Relaxed structures: Cd3Hg3S4Se2

A uniaxial stress strained Cd3Hg3S4Se2 along [100]. Positive strain is tensile. Indices refer to the conventional cell of the ordered crystal (Cm). On the hexagonal axes of the simpler crystal in which S and Se aren't told apart, [100] is of the type <10-10>. The atoms and the rest of the lattice relaxed, so that the only stress is the imposed one.

Cd3Hg3S4Se2 (Cm), -1.6% uniaxial strain along [100], relaxed in PBEsol (Quantum ESPRESSO):
{"group": "Cm", "cell": {"a": 21.532, "b": 4.239, "c": 6.87, "beta": 90.06}, "sites": [["Cd", "2a", 0.0509, 0.5, 0.9859], ["Cd", "2a", 0.2265, 0, 0.0064], ["Cd", "2a", 0.3883, 0.5, 0.0068], ["Hg", "2a", 0.1161, 0, 0.4873], ["Hg", "2a", 0.2783, 0.5, 0.511], ["Hg", "2a", 0.44, 0, 0.5083], ["S", "2a", 0.2279, 0, 0.376], ["S", "2a", 0.2777, 0.5, 0.8816], ["S", "2a", 0.3889, 0.5, 0.3769], ["S", "2a", 0.439, 0, 0.8798], ["Se", "2a", 0.0543, 0.5, 0.3691], ["Se", "2a", 0.1121, 0, 0.873]]}

Cd3Hg3S4Se2 (Cm), -0.8% uniaxial strain along [100], relaxed in PBEsol (Quantum ESPRESSO):
{"group": "Cm", "cell": {"a": 21.707, "b": 4.222, "c": 6.858, "beta": 90.04}, "sites": [["Cd", "2a", 0.1116, 0, 0.994], ["Cd", "2a", 0.2734, 0.5, 0.9941], ["Cd", "2a", 0.449, 0, 0.0141], ["Hg", "2a", 0.0601, 0.5, 0.4923], ["Hg", "2a", 0.2218, 0, 0.4901], ["Hg", "2a", 0.384, 0.5, 0.5125], ["S", "2a", 0.0602, 0.5, 0.1199], ["S", "2a", 0.1118, 0, 0.623], ["S", "2a", 0.2216, 0, 0.1183], ["S", "2a", 0.273, 0.5, 0.6237], ["Se", "2a", 0.3872, 0.5, 0.126], ["Se", "2a", 0.4463, 0, 0.63]]}

Cd3Hg3S4Se2 (Cm), +0.8% uniaxial strain along [100], relaxed in PBEsol (Quantum ESPRESSO):
{"group": "Cm", "cell": {"a": 22.057, "b": 4.188, "c": 6.832, "beta": 90.0}, "sites": [["Cd", "2a", 0.1115, 0, 0.9954], ["Cd", "2a", 0.2732, 0.5, 0.9952], ["Cd", "2a", 0.4489, 0, 0.0143], ["Hg", "2a", 0.0601, 0.5, 0.4936], ["Hg", "2a", 0.2218, 0, 0.492], ["Hg", "2a", 0.3842, 0.5, 0.5126], ["S", "2a", 0.0587, 0.5, 0.1191], ["S", "2a", 0.1131, 0, 0.6225], ["S", "2a", 0.2203, 0, 0.1178], ["S", "2a", 0.2745, 0.5, 0.623], ["Se", "2a", 0.386, 0.5, 0.1241], ["Se", "2a", 0.4475, 0, 0.6284]]}

Cd3Hg3S4Se2 (Cm), +1.6% uniaxial strain along [100], relaxed in PBEsol (Quantum ESPRESSO):
{"group": "Cm", "cell": {"a": 22.232, "b": 4.172, "c": 6.818, "beta": 90.01}, "sites": [["Cd", "2a", 0.1115, 0, 0.004], ["Cd", "2a", 0.2732, 0.5, 0.0043], ["Cd", "2a", 0.4489, 0, 0.9855], ["Hg", "2a", 0.0601, 0.5, 0.5057], ["Hg", "2a", 0.2218, 0, 0.5071], ["Hg", "2a", 0.3843, 0.5, 0.4874], ["S", "2a", 0.0581, 0.5, 0.8812], ["S", "2a", 0.1137, 0, 0.3778], ["S", "2a", 0.2197, 0, 0.8824], ["S", "2a", 0.2752, 0.5, 0.3774], ["Se", "2a", 0.3855, 0.5, 0.8768], ["Se", "2a", 0.448, 0, 0.3723]]}

Cd3Hg3S4Se2 (Cm), +1.6% uniaxial strain along [100], other dimensions held, relaxed in PBEsol (Quantum ESPRESSO):
{"group": "Cm", "cell": {"a": 22.232, "b": 4.205, "c": 6.845, "beta": 90.02}, "sites": [["Cd", "2a", 0.0511, 0.5, 0.9859], ["Cd", "2a", 0.2268, 0, 0.0043], ["Cd", "2a", 0.3884, 0.5, 0.0038], ["Hg", "2a", 0.1157, 0, 0.4877], ["Hg", "2a", 0.2782, 0.5, 0.5068], ["Hg", "2a", 0.4399, 0, 0.5056], ["S", "2a", 0.2251, 0, 0.3775], ["S", "2a", 0.2799, 0.5, 0.8823], ["S", "2a", 0.3867, 0.5, 0.3778], ["S", "2a", 0.4415, 0, 0.8812], ["Se", "2a", 0.0524, 0.5, 0.3725], ["Se", "2a", 0.114, 0, 0.8768]]}
